Tetragonal NaAgIn2S4 from first principles

NaAgIn2S4 was derived from NaAgGa2S4 (I-4) by replacing Ga by In.

HSE06: hybrid DFT (our DFT code), gave the structure
r2SCAN: meta-GGA DFT (our DFT code), relaxed for itself
MACE-MPA-0+D3(BJ): machine-learned potential, relaxed for itself
r2SCAN+rVV10: meta-GGA DFT (our DFT code), relaxed for itself

Computing times, on virtual CPUs of a shared Intel Xeon server
Method | k-points | One run
HSE06 (our DFT code) | 4×4×4 | 2 min on 2 CPUs
r2SCAN (our DFT code) | 6×6×6 | 2.3 min on 1 CPU
r2SCAN+rVV10 (our DFT code) | 6×6×6 | 73 s on 1 CPU
DD-RSH-CAM (our DFT code) | 3×3×3 | 87 s on 1 CPU
MACE-MPA-0+D3(BJ) | n/a | under 1 s on 1 CPU
One run is the wall time to compute the 8-atom cell from scratch, at fixed geometry with those k-points, plus any analysis of its bands, orbitals and charges, which differs between methods. One run of DD-RSH-CAM (our DFT code) leaves out the run for its permittivity. Semilocal runs correct the energies, forces and stresses of HSE06 (our DFT code) for a coarse k-mesh, and a single run's time leaves them out.

The formation energy's elemental references include the S8 molecule.

The crystal is tetragonal (I-4). Its primitive cell in fractional coordinates:
a, b, c = 7.029, 7.029, 7.029 Å; α, β, γ = 128.57°, 128.57°, 75.71°
Na 0 0 0
S 0.4058 0.8711 0.0184
S 0.1289 0.1473 0.5347
S 0.8527 0.3873 0.9816
S 0.6127 0.5942 0.4653
In 0.5 0.5 0
In 0.75 0.25 0.5
Ag 0.25 0.75 0.5

Na has 4 S at 2.72 Å; In has 4 S at 2.47 to 2.48 Å; Ag has 4 S at 2.61 Å.

Property | HSE06 | r2SCAN | MACE-MPA-0+D3(BJ) | r2SCAN+rVV10
Band gap (eV) | 2.24 | 1.57 | n/a | 1.55
Formation energy (eV/atom) | −0.778 | −0.834 | −0.708 | −0.851
Volume per atom (Å³) | 25.81 | 25.63 | 25.33 | 25.22
Bulk modulus (GPa) | n/a | n/a | 45 | n/a
Harmonic-mean electron mass (m_e) | n/a | 0.210 | n/a | 0.205
Harmonic-mean hole mass (m_e) | n/a | 0.66 | n/a | 0.63

In HSE06 the gap is direct. The hybrid DD-RSH-CAM in our DFT code disagrees on the band gap, giving 2.88 eV. vdW-DF3-opt2 typically makes a semiconductor's gap 1.2 eV too narrow. VdW-DF3-opt2 in the program Quantum ESPRESSO disagrees on the band gap, giving 0.95 eV.

At 0 K, HSE06 finds no imaginary vibration at the zone centre.